Crystal record: Ta3Nb3Ge2 (R32)

The starting structure is that of Nb3Ge (Pm-3n), with half of the Nb replaced by Ta in one ordered arrangement.

Method
GPAW relaxed the cell in PBEsol, with GPAW's PBE PAW data sets, plane waves to 450 eV, Gaussian smearing of 0.1 eV. A copy was also relaxed with the machine-learned potential PET-OMAD-S.

Computing times, on virtual CPUs of a shared server
Method | k-points | One run
PBEsol (GPAW) | 8×8×8 | 3.3 min on 2 CPUs
r2SCAN (VASP) | 8×8×8 | not given
PET-OMAD-S | n/a | under 1 s on 1 CPU
One run is the wall time to compute the 8-atom cell from scratch, at fixed geometry with those k-points, plus any analysis of its bands, orbitals and charges, which differs between methods.

The density of states is a broadened average over interpolated bands, and can be 20% or more from the value at the Fermi level itself. The k-mesh alone can make changes of about 3% in the density of states, so its trend here is hardly resolved.

Structure
Trigonal, R32 (No. 155, hexagonal axes), with a = 7.227 Å, c = 8.852 Å
Ge 6c (0, 0, 0.249)
Nb 9d (0, 0.2509, 0)
Ta 9e (0, 0.7510, 1/2)

Stability
At 0 K, PET-OMAD-S finds no imaginary vibration in a supercell of 64 atoms.

Properties
Property | PBEsol | PET-OMAD-S
Formation energy (eV/atom) | −0.271 | −0.280
Volume per atom (Å³) | 16.68 | 16.69
Bulk modulus (GPa) | n/a | 170
Density of states at E_F (states/eV per atom) | 1.21 | n/a

It has no band gap in PBEsol, and the states at the Fermi level are mainly Nb d and Ta d.